Relaxed structures: PtAgO2

In PtAgO2, one Pt atom in 6 was replaced by Rh or Ir. All runs used one cell of 24 atoms, in which the atoms and the lattice relaxed.

PtAgO2 (C2/m), relaxed in r2SCAN (our DFT code):
{"group": "C2/m", "cell": {"a": 10.628, "b": 3.081, "c": 6.453, "beta": 94.83}, "sites": [["Ag", "4i", 0.1387, 0, 0.449], ["O", "4i", 0.0689, 0, 0.7526], ["O", "4i", 0.1833, 0, 0.1291], ["Pt", "4i", 0.1158, 0.5, 0.9443]]}

PtAgO2 (C2/m), relaxed in PBEsol (our DFT code):
{"group": "C2/m", "cell": {"a": 10.594, "b": 3.071, "c": 6.392, "beta": 94.83}, "sites": [["Ag", "4i", 0.1396, 0, 0.4496], ["O", "4i", 0.0679, 0, 0.7514], ["O", "4i", 0.1835, 0, 0.1291], ["Pt", "4i", 0.1159, 0.5, 0.9436]]}

PtAgO2 (C2/m), relaxed in N12 (VASP):
{"group": "C2/m", "cell": {"a": 10.626, "b": 3.07, "c": 6.423, "beta": 94.48}, "sites": [["Ag", "4i", 0.1381, 0, 0.4476], ["O", "4i", 0.0699, 0, 0.7527], ["O", "4i", 0.1818, 0, 0.1272], ["Pt", "4i", 0.116, 0.5, 0.9434]]}

PtAgO2 (C2/m), relaxed in r2SCAN+D3(BJ)-ATM (our DFT code):
{"group": "C2/m", "cell": {"a": 10.596, "b": 3.073, "c": 6.441, "beta": 95.03}, "sites": [["Ag", "4i", 0.1389, 0, 0.4493], ["O", "4i", 0.0684, 0, 0.7521], ["O", "4i", 0.1837, 0, 0.1297], ["Pt", "4i", 0.1156, 0.5, 0.9443]]}

PtAgO2 (started in C2/m), relaxed in HSE06 (our DFT code):
{"group": "P-1", "cell": {"a": 3.075, "b": 5.51, "c": 6.467, "alpha": 92.99, "beta": 90.04, "gamma": 106.18}, "sites": [["Ag", "2i", 0.136, 0.2721, 0.4475], ["O", "2i", 0.0735, 0.1474, 0.7575], ["O", "2i", 0.1817, 0.3628, 0.1271], ["Pt", "2i", 0.3829, 0.7659, 0.0545]]}

PtAgO2 (started in C2/m), relaxed in HISS (our DFT code):
{"group": "P-1", "cell": {"a": 3.063, "b": 5.469, "c": 6.454, "alpha": 92.51, "beta": 90.04, "gamma": 106.23}, "sites": [["Ag", "2i", 0.1345, 0.2691, 0.4459], ["O", "2i", 0.076, 0.1525, 0.7581], ["O", "2i", 0.1808, 0.3609, 0.1263], ["Pt", "2i", 0.3826, 0.7653, 0.0545]]}

PtAgO2 (C2/m), relaxed in LDA (SIESTA):
{"group": "C2/m", "cell": {"a": 10.482, "b": 3.044, "c": 6.319, "beta": 96.11}, "sites": [["Ag", "4i", 0.1402, 0, 0.4511], ["O", "4i", 0.0636, 0, 0.7499], ["O", "4i", 0.1861, 0, 0.1309], ["Pt", "4i", 0.1151, 0.5, 0.9437]]}

Rh substituting for Pt in PtAgO2 (C2/m), 1 in 6, relaxed in r2SCAN (our DFT code):
24
Lattice="-5.3028 4.6084 0.0173 -5.3036 -4.6093 0.0122 -0.5789 3.076 6.4208" pbc="T T T"
Pt -6.544 -3.074 0.383
Rh -6.587 -0.002 0.397
Pt -6.546 3.067 0.389
O -3.453 -1.516 0.819
O -8.69 0.001 0.845
O -3.457 1.518 0.826
O -6.211 -1.537 1.624
O -6.219 1.531 1.633
O -6.151 4.606 1.63
Ag -4.1 -1.529 2.862
Ag -4.115 1.546 2.872
Ag -4.071 4.602 2.891
Ag -7.08 -1.555 3.564
Ag -7.113 1.543 3.579
Ag -7.108 4.618 3.57
O -4.965 -1.531 4.83
O -5.029 1.534 4.831
O -5.033 4.623 4.834
O -7.757 1.526 5.617
O -2.354 3.072 5.594
O -7.76 4.625 5.617
Pt -4.604 0.007 6.064
Pt -4.671 3.079 6.062
Pt -4.606 6.148 6.07

Rh substituting for Pt in PtAgO2 (C2/m), 1 in 6, relaxed in PBEsol (our DFT code):
24
Lattice="-5.2796 4.594 0.0191 -5.2794 -4.5938 0.0149 -0.5794 3.0655 6.3653" pbc="T T T"
Pt -6.518 -3.061 0.389
Rh -6.551 -0.001 0.401
Pt -6.52 3.056 0.396
O -3.435 -1.512 0.814
O -8.65 0.002 0.84
O -3.438 1.515 0.82
O -6.17 -1.525 1.618
O -6.176 1.521 1.626
O -6.121 4.592 1.627
Ag -4.076 -1.527 2.843
Ag -4.088 1.542 2.851
Ag -4.049 4.588 2.866
Ag -7.062 -1.547 3.535
Ag -7.089 1.539 3.548
Ag -7.087 4.602 3.542
O -4.963 -1.527 4.782
O -5.019 1.531 4.782
O -5.021 4.606 4.784
O -7.719 1.529 5.575
O -2.365 3.061 5.55
O -7.721 4.601 5.576
Pt -4.587 0.006 6.007
Pt -4.648 3.069 6.005
Pt -4.589 6.129 6.013

Rh substituting for Pt in PtAgO2 (C2/m), 1 in 6, relaxed in N12 (VASP):
24
Lattice="-5.3044 4.5945 -0.0017 -5.3045 -4.5947 -0.0052 -0.5572 3.0654 6.3951" pbc="T T T"
Pt -6.546 -3.064 0.367
Rh -6.594 -0.001 0.378
Pt -6.548 3.058 0.372
O -3.472 -1.51 0.792
O -8.698 0.001 0.798
O -3.476 1.513 0.798
O -6.219 -1.53 1.594
O -6.225 1.525 1.6
O -6.153 4.592 1.601
Ag -4.099 -1.525 2.831
Ag -4.113 1.539 2.841
Ag -4.069 4.588 2.855
Ag -7.065 -1.547 3.536
Ag -7.096 1.538 3.549
Ag -7.09 4.602 3.541
O -4.938 -1.528 4.798
O -5.007 1.529 4.798
O -5.009 4.607 4.8
O -7.723 1.52 5.584
O -2.316 3.062 5.582
O -7.726 4.61 5.583
Pt -4.581 0.006 6.019
Pt -4.65 3.069 6.017
Pt -4.583 6.128 6.024

Rh substituting for Pt in PtAgO2 (C2/m), 1 in 6, relaxed in r2SCAN+D3(BJ)-ATM (our DFT code):
24
Lattice="-5.2866 4.5957 0.0287 -5.2877 -4.597 0.0238 -0.591 3.0675 6.4068" pbc="T T T"
Pt -6.524 -3.064 0.397
Rh -6.563 -0.001 0.411
Pt -6.525 3.059 0.403
O -3.439 -1.513 0.829
O -3.443 1.514 0.835
O -8.662 0 0.866
O -6.189 -1.533 1.639
O -6.195 1.528 1.648
O -6.131 4.594 1.644
Ag -4.094 -1.526 2.865
Ag -4.107 1.542 2.876
Ag -4.063 4.588 2.894
Ag -7.069 -1.55 3.57
Ag -7.101 1.54 3.584
Ag -7.096 4.604 3.576
O -4.968 -1.528 4.825
O -5.031 1.529 4.826
O -5.034 4.609 4.829
O -7.749 1.523 5.617
O -2.367 3.064 5.582
O -7.751 4.611 5.617
Pt -4.605 0.005 6.059
Pt -4.67 3.069 6.057
Pt -4.607 6.131 6.065

Rh substituting for Pt in PtAgO2 (C2/m), 1 in 6, relaxed in HSE06 (our DFT code):
24
Lattice="-5.2934 4.6004 -0.0497 -5.29 -4.5963 -0.0469 -0.5026 3.0637 6.4328" pbc="T T T"
Pt -6.529 -3.067 0.303
Rh -6.598 0.001 0.317
Pt -6.533 3.065 0.304
O -8.667 0.007 0.732
O -3.451 -1.507 0.767
O -3.458 1.516 0.774
O -6.231 -1.532 1.533
O -6.238 1.537 1.541
O -6.143 4.599 1.529
Ag -4.089 -1.527 2.808
Ag -4.11 1.532 2.818
Ag -4.054 4.59 2.841
Ag -6.99 -1.548 3.504
Ag -7.036 1.544 3.517
Ag -7.024 4.61 3.503
O -4.838 -1.533 4.817
O -4.928 1.521 4.814
O -4.934 4.613 4.817
O -7.674 1.509 5.553
O -2.231 3.06 5.592
O -7.677 4.619 5.55
Pt -4.504 0.005 6.035
Pt -4.585 3.069 6.029
Pt -4.509 6.129 6.037

Rh substituting for Pt in PtAgO2 (C2/m), 1 in 6, relaxed in LDA (SIESTA):
24
Lattice="-5.2188 4.5527 0.071 -5.2203 -4.5545 0.0639 -0.6336 3.0406 6.2959" pbc="T T T"
Pt -6.444 -3.034 0.446
Rh -6.466 -0.002 0.458
Pt -6.444 3.027 0.454
O -3.378 -1.502 0.848
O -8.541 0 0.924
O -3.379 1.503 0.854
O -6.076 -1.514 1.668
O -6.081 1.506 1.676
O -6.036 4.55 1.676
Ag -4.051 -1.514 2.855
Ag -4.06 1.534 2.864
Ag -4.026 4.547 2.879
Ag -7.024 -1.536 3.553
Ag -7.048 1.526 3.565
Ag -7.047 4.561 3.561
O -4.996 -1.512 4.763
O -5.041 1.519 4.764
O -5.042 4.567 4.766
O -2.425 3.036 5.499
O -7.703 1.521 5.574
O -7.704 4.558 5.576
Pt -4.603 0.006 5.98
Pt -4.654 3.043 5.978
Pt -4.602 6.077 5.987

Ir substituting for Pt in PtAgO2 (C2/m), 1 in 6, spin-polarized, relaxed in r2SCAN (our DFT code):
24
Lattice="-5.3107 4.6376 0.0035 -5.2945 -4.619 0.0106 -0.5752 3.0817 6.43" pbc="T T T"
Pt -6.54 -3.078 0.383
Ir -6.564 0.017 0.38
Pt -6.571 3.107 0.358
O -3.434 -1.517 0.822
O -8.678 0.016 0.835
O -3.478 1.53 0.822
O -6.184 -1.534 1.625
O -6.264 1.543 1.58
O -6.165 4.632 1.605
Ag -4.079 -1.542 2.88
Ag -4.111 1.552 2.875
Ag -4.079 4.618 2.893
Ag -7.108 4.646 3.547
Ag -7.072 -1.541 3.563
Ag -7.091 1.557 3.583
O -4.957 -1.54 4.842
O -5.004 1.536 4.838
O -5.04 4.638 4.839
O -7.714 1.556 5.647
O -2.388 3.093 5.593
O -7.764 4.651 5.602
Pt -4.593 0.003 6.074
Pt -4.667 3.088 6.071
Pt -4.622 6.172 6.072

Ir substituting for Pt in PtAgO2 (C2/m), 1 in 6, spin-polarized, relaxed in PBEsol (our DFT code) (doubtful):
24
Lattice="-5.2852 4.6149 0.0216 -5.2848 -4.6144 0.0184 -0.5839 3.0787 6.3663" pbc="T T T"
Pt -6.532 -3.082 0.393
Ir -6.546 0.002 0.403
Pt -6.534 3.082 0.394
O -3.442 -1.518 0.815
O -8.646 0 0.842
O -3.446 1.518 0.817
O -6.181 -1.535 1.616
O -6.185 1.536 1.616
O -6.13 4.613 1.625
Ag -4.074 -1.536 2.853
Ag -4.085 1.546 2.858
Ag -4.051 4.61 2.873
Ag -7.074 -1.553 3.541
Ag -7.093 4.621 3.543
Ag -7.095 1.551 3.552
O -4.973 -1.536 4.788
O -5.026 1.533 4.788
O -5.03 4.625 4.79
O -2.395 3.078 5.549
O -7.719 1.541 5.596
O -7.723 4.62 5.59
Pt -4.601 0.004 6.012
Pt -4.662 3.079 6.009
Pt -4.603 6.153 6.015

Ir substituting for Pt in PtAgO2 (C2/m), 1 in 6, spin-polarized, relaxed in N12 (VASP):
24
Lattice="-5.3115 4.6151 -0.0019 -5.306 -4.6089 -0.0022 -0.5614 3.0753 6.3984" pbc="T T T"
Pt -6.554 -3.077 0.371
Ir -6.579 0.007 0.375
Pt -6.569 3.086 0.362
O -3.467 -1.515 0.796
O -8.692 0.004 0.799
O -3.491 1.518 0.798
O -6.213 -1.533 1.597
O -6.249 1.536 1.58
O -6.17 4.611 1.595
Ag -4.091 -1.536 2.843
Ag -4.111 1.545 2.847
Ag -4.077 4.605 2.86
Ag -7.072 -1.544 3.542
Ag -7.097 4.623 3.537
Ag -7.094 1.549 3.556
O -4.946 -1.534 4.804
O -5.004 1.532 4.805
O -5.023 4.622 4.806
O -7.706 1.541 5.61
O -2.355 3.08 5.578
O -7.731 4.626 5.589
Pt -4.588 0.005 6.026
Pt -4.664 3.077 6.027
Pt -4.602 6.149 6.027

Ir substituting for Pt in PtAgO2 (C2/m), 1 in 6, spin-polarized, relaxed in r2SCAN+D3(BJ)-ATM (our DFT code):
24
Lattice="-5.2959 4.6259 0.0152 -5.2799 -4.6076 0.0219 -0.5876 3.0742 6.415" pbc="T T T"
Pt -6.521 -3.071 0.396
Ir -6.544 0.017 0.394
Pt -6.551 3.099 0.372
O -3.422 -1.514 0.832
O -3.464 1.526 0.831
O -8.652 0.016 0.857
O -6.165 -1.531 1.638
O -6.241 1.54 1.595
O -6.145 4.621 1.619
Ag -4.073 -1.538 2.883
Ag -4.105 1.548 2.877
Ag -4.072 4.607 2.896
Ag -7.063 -1.538 3.566
Ag -7.082 1.554 3.587
Ag -7.098 4.635 3.552
O -4.961 -1.536 4.837
O -5.007 1.532 4.832
O -5.041 4.627 4.834
O -7.71 1.553 5.645
O -2.399 3.084 5.579
O -7.758 4.64 5.602
Pt -4.596 0.003 6.069
Pt -4.668 3.08 6.065
Pt -4.623 6.156 6.066

Ir substituting for Pt in PtAgO2 (C2/m), 1 in 6, spin-polarized, relaxed in LDA (SIESTA) (doubtful):
24
Lattice="-5.2231 4.5719 0.077 -5.2244 -4.5732 0.0714 -0.6426 3.052 6.2934" pbc="T T T"
Pt -6.455 -3.054 0.454
Ir -6.463 0 0.465
Pt -6.455 3.05 0.458
O -3.382 -1.506 0.85
O -8.535 -0.001 0.934
O -3.384 1.505 0.855
O -6.085 -1.523 1.67
O -6.088 1.519 1.672
O -6.043 4.569 1.679
Ag -4.054 -1.523 2.864
Ag -4.06 1.537 2.871
Ag -4.03 4.566 2.889
Ag -7.036 -1.542 3.561
Ag -7.058 1.537 3.571
Ag -7.056 4.578 3.564
O -5.008 -1.52 4.77
O -5.053 1.521 4.769
O -5.056 4.585 4.773
O -2.455 3.051 5.495
O -7.709 1.529 5.592
O -7.711 4.574 5.59
Pt -4.618 0.005 5.984
Pt -4.671 3.053 5.981
Pt -4.618 6.099 5.99
